Crystal record: CaMgCu2Al2 (P-3m1)

This crystal was modelled from CaMgZn2Al2 (P-3m1) by replacing Zn by Cu.

We optimised the atoms and lattice with plane-wave r2SCAN in VASP, keeping the symmetry. For comparison we relaxed it with the machine-learned potential SevenNet-0.

Computing times, on virtual CPUs of a shared Intel Xeon server
Method | k-points | One run
r2SCAN (VASP) | 10×10×6 | not given
r2SCAN (GPAW) | 10×10×6 | 4.7 min on 4 CPUs
TM (VASP) | 10×10×6 | not given
HSE06 (VASP) | 8×8×6 | not given
SevenNet-0 | n/a | under 1 s on 1 CPU
One run is the wall time to compute the 6-atom cell from scratch, at fixed geometry with those k-points, plus any analysis of its bands, orbitals and charges, which differs between methods. HSE06 (VASP) takes its exact exchange from every second k-point along each axis.

The density of states is a broadened average over interpolated bands, and can be 20% or more from the value at the Fermi level itself.

The crystal is trigonal (P-3m1). Its primitive cell in extended XYZ format, in Å:
6
Lattice="4.3045 0 0 -2.1522 3.7278 0 0 0 7.0159" pbc="T T T"
Mg 0 0 3.508
Al 0 2.485 4.86
Al 2.152 1.243 2.156
Ca 0 0 0
Cu 0 2.485 2.236
Cu 2.152 1.243 4.779

Property | Method and value
Formation energy (eV/atom) | r2SCAN gives −0.226, SevenNet-0 gives −0.258
Volume per atom (Å³) | r2SCAN gives 18.76, SevenNet-0 gives 18.61
Bulk modulus (GPa) | SevenNet-0 gives 63
Density of states at E_F (states/eV per atom) | r2SCAN gives 0.36

It has no band gap in r2SCAN, and the states at the Fermi level are mainly Cu p, Cu d and Al p. It has none in HSE06 either.

At 0 K, SevenNet-0 finds no imaginary vibration in a supercell of 48 atoms.